Co8Fe4SiGe3 (Pm-3m)

This crystal was modelled from Co2FeSi (Fm-3m) by replacing 75% of the Si by Ge in an ordered pattern.

Method
The geometry is from PBEsol (VASP, 500 eV cutoff) under symmetry constraints. Single-point runs followed with OFR2 (VASP). Values from LAK (VASP) follow a separate relaxation.

Computing times, on virtual CPUs of a shared Intel Xeon server
Method | k-points | One run
PBEsol (VASP) | 6×6×6 | not given
LAK (VASP) | 6×6×6 | not given
OFR2 (VASP) | 6×6×6 | not given
PBEsol+DMFT (w2dynamics) | 8×8×8 | 9.7 min on 16 CPUs
One run is the wall time to compute the 16-atom cell from scratch, at fixed geometry with those k-points, plus any analysis of its bands, orbitals and charges, which differs between methods. DMFT's k-points and times are for primitive cells, which can have fewer atoms, and one run covers its bands and all the iterations of its loop.

The orbital moments come from the runs for the magnetic anisotropy, which add spin-orbit coupling to each method's collinear density on a finer k-mesh than the one listed (in the first method, 8×8×8), with the spins along a cube axis. The element is Fe. Such a moment is a mean over its atoms, is positive along an atom's spin, and counts only what lies near the atom, in a way that differs between programs. In tests, PBEsol's were about right for Ni, but 25 to 40% below the measured ones for Fe and Co. OFR2 is an orbital-free form of r2SCAN, made for metals, which takes the density's Laplacian in place of the kinetic energy density. The spins were started parallel, and another order may lie lower.

Structure
The crystal is cubic (Pm-3m). Its primitive cell in fractional coordinates:
a, b, c = 5.621, 5.621, 5.621 Å; α, β, γ = 90°, 90°, 90°
Ge 0.5 0.5 0.5
Ge 0.5 0 0
Ge 0 0.5 0
Si 0 0 0.5
Fe 0 0 0
Fe 0 0.5 0.5
Fe 0.5 0 0.5
Fe 0.5 0.5 0
Co 0.7533 0.7533 0.7467
Co 0.7533 0.2467 0.2533
Co 0.2467 0.7533 0.2533
Co 0.2467 0.2467 0.7467
Co 0.2467 0.2467 0.2533
Co 0.2467 0.7533 0.7467
Co 0.7533 0.2467 0.7467
Co 0.7533 0.7533 0.2533

Properties
Method | Formation energy (eV/atom) | Spin moment per atom (μB) | Volume per atom (Å³) | Orbital moment of the most magnetic element (μB)
PBEsol | −0.244 | 1.32 | 11.10 | 0.071
LAK | −0.234 | 1.50 | 11.92 | n/a
OFR2 | n/a | 1.44 | n/a | n/a

It has no band gap in PBEsol, and the states at the Fermi level are mainly Co d and Fe d. Dynamical mean-field theory (PBEsol+DMFT in w2dynamics; U = 7.3 eV and J = 0.88 eV on Co d; U = 6.6 eV and J = 0.82 eV on Fe d) describes the paramagnet at 600 K. Such results depend on U and J. The paramagnet is a bad metal, in which d electrons of Fe scatter too strongly to form quasiparticles, so it has no mass enhancement. It has unscreened d moments of up to 2.5 μB.